Li2GaAlGe2 (R3m)

The starting structure is that of LiAlGe (F-43m), with half of the Al replaced by Ga in one ordered arrangement.

Method
GPAW relaxed the cell in PBE, with GPAW's PBE PAW data sets, plane waves to 350 eV, Gaussian smearing of 0.02 eV. That geometry also served for the hybrid HSE06 (VASP) and mBJ (VASP). A copy was also relaxed with the machine-learned potential SevenNet-l3i5+D3(BJ).

Computing times, on virtual CPUs of a shared server
Method | k-points | One run
PBE (GPAW) | 7×7×7 | 41 s on 1 CPU
mBJ (VASP) | 7×7×7 | not given
HSE06 (VASP) | 4×4×4 | not given
SevenNet-l3i5+D3(BJ) | n/a | under 1 s on 1 CPU
One run is the wall time to compute the 6-atom cell from scratch, at fixed geometry with those k-points, plus any analysis of its bands, orbitals and charges, which differs between methods.

Properties
Band gap (eV): PBE gives 0.06, HSE06 gives 0.48, mBJ gives 0.49
Formation energy (eV/atom): PBE gives −0.279, SevenNet-l3i5+D3(BJ) gives −0.320
Volume per atom (Å³): PBE gives 18.38, SevenNet-l3i5+D3(BJ) gives 17.51
Bulk modulus (GPa): PBE gives 53, SevenNet-l3i5+D3(BJ) gives 70
Harmonic-mean hole mass (m_e): mBJ gives 0.10
Shear modulus (GPa): PBE gives 45, SevenNet-l3i5+D3(BJ) gives 31
Debye temperature from elasticity (K): PBE gives 423, SevenNet-l3i5+D3(BJ) gives 354

The PBE gap is so narrow that the bands may be crossed or inverted.

Stability
At 0 K, PBE finds no imaginary vibration at the zone centre.

Structure
data_Li2GaAlGe2
_symmetry_space_group_name_H-M 'R3m'
_symmetry_Int_Tables_number 160
_cell_length_a 4.274
_cell_length_b 4.274
_cell_length_c 20.914
_cell_angle_alpha 90
_cell_angle_beta 90
_cell_angle_gamma 120
loop_
_atom_site_label
_atom_site_fract_x
_atom_site_fract_y
_atom_site_fract_z
Li1 0 0 0.2509
Li2 0 0 0.7487
Al1 0 0 0.5003
Ga1 0 0 0
Ge1 0 0 0.8743
Ge2 0 0 0.3758